Relaxed structures: GaAl6As7

In GaAl6As7, every As atom was replaced by P or Sb. Each began in the structure of GaAl6As7, and the atoms and the lattice relaxed within its symmetry.

GaAl6P7 (R3m), relaxed in PBE (VASP):
{"group": "R3m", "cell": {"a": 3.894, "c": 66.735}, "sites": [["Al", "3a", 0, 0, 0.2857], ["Al", "3a", 0, 0, 0.4285], ["Al", "3a", 0, 0, 0.5714], ["Al", "3a", 0, 0, 0.7143], ["Al", "3a", 0, 0, 0.8571], ["Al", "3a", 0, 0, 0], ["Ga", "3a", 0, 0, 0.1429], ["P", "3a", 0, 0, 0.0357], ["P", "3a", 0, 0, 0.1787], ["P", "3a", 0, 0, 0.3214], ["P", "3a", 0, 0, 0.4642], ["P", "3a", 0, 0, 0.6072], ["P", "3a", 0, 0, 0.75], ["P", "3a", 0, 0, 0.8929]]}

GaAl6P7 (R3m), held on the lattice of GaAl6As7, relaxed in PBE (VASP):
{"group": "R3m", "cell": {"a": 4.056, "c": 69.502}, "sites": [["Al", "3a", 0, 0, 0.2857], ["Al", "3a", 0, 0, 0.4284], ["Al", "3a", 0, 0, 0.5715], ["Al", "3a", 0, 0, 0.7142], ["Al", "3a", 0, 0, 0.8572], ["Al", "3a", 0, 0, 0], ["Ga", "3a", 0, 0, 0.1429], ["P", "3a", 0, 0, 0.0357], ["P", "3a", 0, 0, 0.1788], ["P", "3a", 0, 0, 0.3214], ["P", "3a", 0, 0, 0.4641], ["P", "3a", 0, 0, 0.6072], ["P", "3a", 0, 0, 0.7499], ["P", "3a", 0, 0, 0.8929]]}
